Relaxed structures: FeCoAgPb

Hydrostatic pressure was applied to FeCoAgPb. The atoms and the lattice relaxed at each pressure.

FeCoAgPb (F-43m), at 3 GPa, spin-polarized, relaxed in PBE (VASP):
{"group": "F-43m", "cell": {"a": 6.379}, "sites": [["Ag", "4d", 0.25, 0.25, 0.75], ["Co", "4c", 0.25, 0.25, 0.25], ["Fe", "4b", 0, 0, 0.5], ["Pb", "4a", 0, 0, 0]]}

FeCoAgPb (F-43m), at 6 GPa, spin-polarized, relaxed in PBE (VASP):
{"group": "F-43m", "cell": {"a": 6.324}, "sites": [["Ag", "4d", 0.25, 0.25, 0.75], ["Co", "4c", 0.25, 0.25, 0.25], ["Fe", "4b", 0, 0, 0.5], ["Pb", "4a", 0, 0, 0]]}

FeCoAgPb (F-43m), at 12 GPa, spin-polarized, relaxed in PBE (VASP):
{"group": "F-43m", "cell": {"a": 6.238}, "sites": [["Ag", "4d", 0.25, 0.25, 0.75], ["Co", "4c", 0.25, 0.25, 0.25], ["Fe", "4b", 0, 0, 0.5], ["Pb", "4a", 0, 0, 0]]}
